Relaxed structures: ZnSnO3

Biaxial strain was applied to ZnSnO3 in the (0001) plane. Positive strain is tensile. The atoms and the rest of the lattice relaxed, so that the only stress is the imposed one.

ZnSnO3 (R3c), -1.2% biaxial strain in the (0001) plane, relaxed in PBE (VASP):
{"group": "R3c", "cell": {"a": 5.286, "c": 14.383}, "sites": [["O", "18b", 0.0358, 0.3584, 0.5706], ["Sn", "6a", 0, 0, 0.0013], ["Zn", "6a", 0, 0, 0.2855]]}

ZnSnO3 (R3c), -2.4% biaxial strain in the (0001) plane, relaxed in PBE (VASP):
{"group": "R3c", "cell": {"a": 5.221, "c": 14.547}, "sites": [["O", "18b", 0.0354, 0.3586, 0.5702], ["Sn", "6a", 0, 0, 0.0007], ["Zn", "6a", 0, 0, 0.2873]]}

ZnSnO3 (R3c), -3.6% biaxial strain in the (0001) plane, relaxed in PBE (VASP):
{"group": "R3c", "cell": {"a": 5.157, "c": 14.718}, "sites": [["O", "18b", 0.0094, 0.308, 0.0968], ["Sn", "6a", 0, 0, 0.0001], ["Zn", "6a", 0, 0, 0.2109]]}

ZnSnO3 (R3c), -3.6% biaxial strain in the (0001) plane, other dimensions held, relaxed in PBE (VASP):
{"group": "R3c", "cell": {"a": 5.157, "c": 14.225}, "sites": [["O", "18b", 0.0079, 0.3064, 0.0969], ["Sn", "6a", 0, 0, 0.4985], ["Zn", "6a", 0, 0, 0.2122]]}
